Computed properties of Hf2GeSiO8 (Pm)

Hf2GeSiO8 was derived from Hf2SnSiO8 (Pm; itself made from SnO2 by substitution) by replacing Sn by Ge.

VASP relaxed the cell in PBEsol, with PBE PAW potentials (O, Si, Ge_d, Hf_pv), a 520 eV cutoff, Gaussian smearing of 0.1 eV. That geometry also served for the hybrid HSE06@PBE (GPAW). A copy was also relaxed with the machine-learned potential PET-OMat-S.

Computing times, on virtual CPUs of a shared server
Method | k-points | One run
PBEsol (VASP) | 6×9×3 | not given
HSE06@PBE (GPAW) | 4×5×2 | 4.8 min on 4 CPUs
PET-OMat-S | n/a | under 1 s on 1 CPU
One run is the wall time to compute the 12-atom cell from scratch, at fixed geometry with those k-points, plus any analysis of its bands, orbitals and charges, which differs between methods.

The crystal is monoclinic (Pm). Its primitive cell in POSCAR format:
Hf2GeSiO8
1.0
4.5264 0 -0.0193
0 3.0246 0
-0.0393 0 9.1797
O Si Ge Hf
8 1 1 2
Direct
0.2906 0 0.1391
0.8123 0.5 0.0989
0.2158 0.5 0.3826
0.6795 0 0.3263
0.3006 0 0.6632
0.7971 0.5 0.5931
0.1758 0.5 0.9241
0.7304 0 0.8734
0.9988 0 0.011
0.4961 0.5 0.2319
0.5031 0.5 0.7688
0.9999 0 0.4875

Hf has 6 O at 2.01 to 2.10 Å; Si has 6 O at 1.74 to 1.91 Å; Ge has 6 O at 1.89 to 1.97 Å.

At 0 K, PET-OMat-S finds no imaginary vibration in a supercell of 48 atoms.

Property | Method and value
Band gap (eV) | PBEsol gives 2.56, HSE06@PBE gives 4.46
Formation energy (eV/atom) | PBEsol gives −2.864
Volume per atom (Å³) | PBEsol gives 10.47, PET-OMat-S gives 10.77
Bulk modulus (GPa) | PET-OMat-S gives 220
Harmonic-mean electron mass (m_e) | PBEsol gives 0.474
Harmonic-mean hole mass (m_e) | PBEsol gives 1.75

In PBEsol the gap is direct; the valence edge is mainly O p; the conduction edge is mainly Hf d and Ge s.